Relaxed structures: Ni2CuPb

Superlattices of Ni2CuPb and Ni2AgPb were built with (100) interfaces. Each has n planes of Cu and then n of Ag, and n was varied. Indices refer to the conventional cell of the ordered crystal (Pmmn). Each stands free: its atoms and lattice relaxed, so the two kinds of layer share one in-plane lattice. The two pure crystals are given unstrained, in the same structure.

Ni4CuAgPb2 (Pmm2), 1 + 1 superlattice, relaxed in PBEsol (VASP):
{"group": "Pmm2", "cell": {"a": 4.358, "b": 5.816, "c": 4.5}, "sites": [["Ag", "1d", 0.5, 0.5, 0.7227], ["Cu", "1a", 0, 0, 0.2798], ["Ni", "2g", 0, 0.2357, 0.8088], ["Ni", "2h", 0.5, 0.235, 0.1971], ["Pb", "1b", 0, 0.5, 0.2891], ["Pb", "1c", 0.5, 0, 0.6967]]}

Ni4CuAgPb2 (P21/m), 2 + 2 superlattice, relaxed in PBEsol (VASP):
{"group": "P2_1/m", "cell": {"a": 4.373, "b": 5.92, "c": 8.834, "beta": 94.27}, "sites": [["Ag", "2e", 0.2316, 0.75, 0.3779], ["Cu", "2e", 0.2607, 0.75, 0.8893], ["Ni", "4f", 0.2278, 0.0136, 0.1294], ["Ni", "4f", 0.2825, 0.5185, 0.6527], ["Pb", "2e", 0.2257, 0.25, 0.3917], ["Pb", "2e", 0.2694, 0.25, 0.8839]]}
